Relaxed structures: Na2NdBiSb

In Na2NdBiSb, every Nd atom was replaced by Sc, Y or La. Each began in the structure of Na2NdBiSb, and the atoms and the lattice relaxed within its symmetry.

Na2ScBiSb (P4/nmm), held on the lattice of Na2NdBiSb, relaxed in PBEsol (VASP):
{"group": "P4/nmm", "origin": 2, "cell": {"a": 4.703, "c": 13.199}, "sites": [["Bi", "2c", 0.25, 0.25, 0.1716], ["Na", "2a", 0.25, 0.75, 0], ["Na", "2c", 0.25, 0.25, 0.3756], ["Sb", "2b", 0.25, 0.75, 0.5], ["Sc", "2c", 0.25, 0.25, 0.6772]]}
